Hexagonal In3CuAl3Ge2 from first principles

In3CuAl3Ge2 was built from Mg3CuAl3Ge2 (P-62m) by replacing Mg by In.

Method
We optimised the atoms and lattice with plane-wave r2SCAN in VASP, keeping the symmetry. For comparison we relaxed it with PBEsol (VASP), the machine-learned potential PET-OMat-S and PBEsol+D3(BJ) (our DFT code).

Computing times, on virtual CPUs of a shared AMD EPYC server
Method | k-points | One run
r2SCAN (VASP) | 6×6×8 | not given
PBEsol (VASP) | 6×6×8 | not given
PBEsol+D3(BJ) (our DFT code) | 6×6×8 | 18 s on 1 CPU
r2SCAN+SOC (our DFT code) | 6×6×8 | 2 min on 1 CPU
HSE06 (our DFT code) | 6×6×8 | 56 s on 8 CPUs
HSE12s (our DFT code) | 6×6×8 | 60 s on 8 CPUs
PET-OMat-S | n/a | under 1 s on 1 CPU
One run is the wall time to compute the 9-atom cell from scratch, at fixed geometry with those k-points, plus any analysis of its bands, orbitals and charges, which differs between methods.

Optical values are for the mean permittivity over polarisations, from direct transitions, broadened by 0.1 eV or more, and lack excitons, local fields and phonons. They have a k-mesh of their own (8×8×12), which can leave them a few per cent off. Free electrons have Gaussian fillings of 0.2 eV here, and an assumed damping of 0.1 eV. In tests on known metals, the reflectance of orange or red light was typically 5 points off, but up to 30 in coloured ones such as copper and gold. In tests on known crystals, the index and extinction at 193 nm were typically 0.1 off, and at times 0.6.

Properties
Formation energy (eV/atom): r2SCAN gives 0.088, PBEsol gives 0.036, PET-OMat-S gives 0.049, PBEsol+D3(BJ) gives 0.028
Volume per atom (Å³): r2SCAN gives 19.27, PBEsol gives 19.06, PET-OMat-S gives 19.88, PBEsol+D3(BJ) gives 18.25
Reflectance at 589 nm (%): r2SCAN gives 79.7, PBEsol gives 82.7
Refractive index at 589 nm: r2SCAN gives 2.79, PBEsol gives 2.33
Extinction coefficient at 193 nm: r2SCAN gives 2.23, PBEsol gives 2.15
Bulk modulus (GPa): PET-OMat-S gives 55, PBEsol+D3(BJ) gives 79

It has no band gap in r2SCAN. It has none in HSE06 or HSE12s either.

Stability
At 0 K, PBEsol+D3(BJ) finds no imaginary vibration at the zone centre. In r2SCAN it is unstable against its elements.

Structure
data_In3CuAl3Ge2
_symmetry_space_group_name_H-M 'P-62m'
_symmetry_Int_Tables_number 189
_cell_length_a 6.951
_cell_length_b 6.951
_cell_length_c 4.144
_cell_angle_alpha 90
_cell_angle_beta 90
_cell_angle_gamma 120
loop_
_atom_site_label
_atom_site_fract_x
_atom_site_fract_y
_atom_site_fract_z
In1 0 0.6139 0
Al1 0 0.2382 0.5
Cu1 0 0 0
Ge1 0.3333 0.6667 0.5